Relaxed structures: Hf3TaSiGe

In Hf3TaSiGe, a fraction x of the Ge atoms was replaced by C. Every composition used one cell of 12 atoms with 2 of these sites, and the atoms and the lattice relaxed.

Hf3TaSiGe (Aem2), relaxed in MS-PBEl (VASP):
{"group": "Aem2", "cell": {"a": 9.011, "b": 5.203, "c": 9.187}, "sites": [["Ge", "4b", 0.5, 0, 0.1556], ["Hf", "4c", 0.0901, 0.25, 0.4058], ["Hf", "4c", 0.2472, 0.25, 0.7513], ["Hf", "4c", 0.4076, 0.25, 0.4066], ["Si", "4a", 0, 0, 0.154], ["Ta", "4c", 0.2465, 0.25, 0.0618]]}

Hf3TaSiGe (Aem2), relaxed in HSE06 (our DFT code):
{"group": "Aem2", "cell": {"a": 9.057, "b": 5.219, "c": 9.232}, "sites": [["Ge", "4b", 0.5, 0, 0.1549], ["Hf", "4c", 0.0896, 0.25, 0.4065], ["Hf", "4c", 0.2471, 0.25, 0.7508], ["Hf", "4c", 0.4076, 0.25, 0.4063], ["Si", "4a", 0, 0, 0.1548], ["Ta", "4c", 0.2461, 0.25, 0.0618]]}

Hf3TaSiGe (Aem2), relaxed in HISS (our DFT code):
{"group": "Aem2", "cell": {"a": 9.039, "b": 5.2, "c": 9.21}, "sites": [["Ge", "4b", 0.5, 0, 0.155], ["Hf", "4c", 0.0898, 0.25, 0.4065], ["Hf", "4c", 0.2473, 0.25, 0.7505], ["Hf", "4c", 0.4076, 0.25, 0.4064], ["Si", "4a", 0, 0, 0.1548], ["Ta", "4c", 0.2463, 0.25, 0.0619]]}

Hf6Ta2Si2GeC (C2), relaxed in PBEsol (our DFT code):
{"group": "C2", "cell": {"a": 5.093, "b": 8.964, "c": 8.792, "beta": 90.27}, "sites": [["C", "2a", 0, 0.1538, 0], ["Ge", "2a", 0, 0.6564, 0], ["Hf", "4c", 0.2374, 0.2477, 0.2427], ["Hf", "4c", 0.2477, 0.9088, 0.0853], ["Hf", "4c", 0.2488, 0.9053, 0.4061], ["Si", "2b", 0, 0.1539, 0.5], ["Si", "2b", 0, 0.6538, 0.5], ["Ta", "4c", 0.242, 0.0645, 0.7564]]}

Hf6Ta2Si2GeC (C2), relaxed in MS-PBEl (VASP):
{"group": "C2", "cell": {"a": 5.116, "b": 8.998, "c": 8.819, "beta": 90.35}, "sites": [["C", "2a", 0, 0.1553, 0], ["Ge", "2a", 0, 0.6564, 0], ["Hf", "4c", 0.2369, 0.2475, 0.2424], ["Hf", "4c", 0.2475, 0.9089, 0.085], ["Hf", "4c", 0.2486, 0.9052, 0.4061], ["Si", "2b", 0, 0.1539, 0.5], ["Si", "2b", 0, 0.6538, 0.5], ["Ta", "4c", 0.2433, 0.0638, 0.7561]]}

Hf6Ta2Si2GeC (C2), relaxed in HSE06 (our DFT code):
{"group": "C2", "cell": {"a": 5.124, "b": 9.042, "c": 8.871, "beta": 90.39}, "sites": [["C", "2b", 0, 0.6553, 0.5], ["Ge", "2b", 0, 0.1565, 0.5], ["Hf", "4c", 0.2369, 0.7471, 0.7427], ["Hf", "4c", 0.2475, 0.4091, 0.5851], ["Hf", "4c", 0.2486, 0.4056, 0.9067], ["Si", "2a", 0, 0.1541, 0], ["Si", "2a", 0, 0.6542, 0], ["Ta", "4c", 0.2443, 0.5634, 0.2555]]}

Hf6Ta2Si2GeC (C2), relaxed in HISS (our DFT code):
{"group": "C2", "cell": {"a": 5.107, "b": 9.021, "c": 8.854, "beta": 90.41}, "sites": [["C", "2a", 0, 0.1556, 0], ["Ge", "2a", 0, 0.6566, 0], ["Hf", "4c", 0.2372, 0.2469, 0.2427], ["Hf", "4c", 0.2477, 0.909, 0.0853], ["Hf", "4c", 0.2485, 0.9056, 0.4067], ["Si", "2b", 0, 0.1543, 0.5], ["Si", "2b", 0, 0.6542, 0.5], ["Ta", "4c", 0.2449, 0.0633, 0.7553]]}

Hf3TaSiC (Aem2), relaxed in PBEsol (our DFT code):
{"group": "Aem2", "cell": {"a": 8.533, "b": 5.071, "c": 8.683}, "sites": [["C", "4b", 0.5, 0, 0.153], ["Hf", "4c", 0.0985, 0.25, 0.4044], ["Hf", "4c", 0.2714, 0.25, 0.742], ["Hf", "4c", 0.4206, 0.25, 0.4098], ["Si", "4a", 0, 0, 0.1533], ["Ta", "4c", 0.2728, 0.25, 0.0726]]}

Hf3TaSiC (Aem2), relaxed in MS-PBEl (VASP):
{"group": "Aem2", "cell": {"a": 8.574, "b": 5.088, "c": 8.715}, "sites": [["C", "4b", 0.5, 0, 0.1539], ["Hf", "4c", 0.0989, 0.25, 0.4042], ["Hf", "4c", 0.2715, 0.25, 0.742], ["Hf", "4c", 0.4209, 0.25, 0.41], ["Si", "4a", 0, 0, 0.1531], ["Ta", "4c", 0.2724, 0.25, 0.072]]}

Hf3TaSiC (Aem2), relaxed in HSE06 (our DFT code):
{"group": "Aem2", "cell": {"a": 8.617, "b": 5.098, "c": 8.755}, "sites": [["C", "4a", 0, 0, 0.3469], ["Hf", "4c", 0.0794, 0.25, 0.0897], ["Hf", "4c", 0.2284, 0.25, 0.7582], ["Hf", "4c", 0.4015, 0.25, 0.0951], ["Si", "4b", 0.5, 0, 0.3462], ["Ta", "4c", 0.2281, 0.25, 0.4287]]}

Hf3TaSiC (Aem2), relaxed in HISS (our DFT code):
{"group": "Aem2", "cell": {"a": 8.603, "b": 5.082, "c": 8.738}, "sites": [["C", "4a", 0, 0, 0.3469], ["Hf", "4c", 0.0795, 0.25, 0.0897], ["Hf", "4c", 0.2285, 0.25, 0.7582], ["Hf", "4c", 0.4015, 0.25, 0.0949], ["Si", "4b", 0.5, 0, 0.346], ["Ta", "4c", 0.2287, 0.25, 0.4292]]}
